Relaxed structures: YScN2

In YScN2, one Sc atom in 9 (site 3 of 3) was replaced by Al or Mn. All runs used one cell of 36 atoms, in which the atoms and the lattice relaxed.

Al substituting for Sc (site 3 of 3) in YScN2 (P3m1), 1 in 9, relaxed in PBE (VASP):
{"group": "P31m", "cell": {"a": 5.76, "c": 16.253}, "sites": [["Al", "1a", 0, 0, 0.8282], ["N", "1a", 0, 0, 0.0798], ["N", "1a", 0, 0, 0.593], ["N", "2b", "1/3", "2/3", 0.0801], ["N", "2b", "1/3", "2/3", 0.5927], ["N", "3c", 0, 0.3249, 0.7509], ["N", "3c", 0, 0.3334, 0.2574], ["N", "3c", 0, 0.6668, 0.4157], ["N", "3c", 0, 0.6732, 0.9029], ["Sc", "1a", 0, 0, 0.3367], ["Sc", "2b", "1/3", "2/3", 0.3366], ["Sc", "2b", "1/3", "2/3", 0.8263], ["Sc", "3c", 0, 0.6703, 0.6722], ["Y", "3c", 0, 0.3331, 0.9911], ["Y", "3c", 0, 0.3339, 0.5044], ["Y", "3c", 0, 0.6667, 0.169]]}

Mn substituting for Sc (site 3 of 3) in YScN2 (P3m1), 1 in 9, spin-polarized, relaxed in PBE (VASP):
{"group": "P31m", "cell": {"a": 5.751, "c": 16.213}, "sites": [["Mn", "1a", 0, 0, 0.8279], ["N", "1a", 0, 0, 0.0781], ["N", "1a", 0, 0, 0.5946], ["N", "2b", "1/3", "2/3", 0.0792], ["N", "2b", "1/3", "2/3", 0.5941], ["N", "3c", 0, 0.3208, 0.7522], ["N", "3c", 0, 0.3332, 0.2572], ["N", "3c", 0, 0.667, 0.4162], ["N", "3c", 0, 0.6762, 0.9012], ["Sc", "1a", 0, 0, 0.3368], ["Sc", "2b", "1/3", "2/3", 0.3366], ["Sc", "2b", "1/3", "2/3", 0.8261], ["Sc", "3c", 0, 0.6726, 0.6724], ["Y", "3c", 0, 0.3327, 0.991], ["Y", "3c", 0, 0.3345, 0.5044], ["Y", "3c", 0, 0.6664, 0.1689]]}
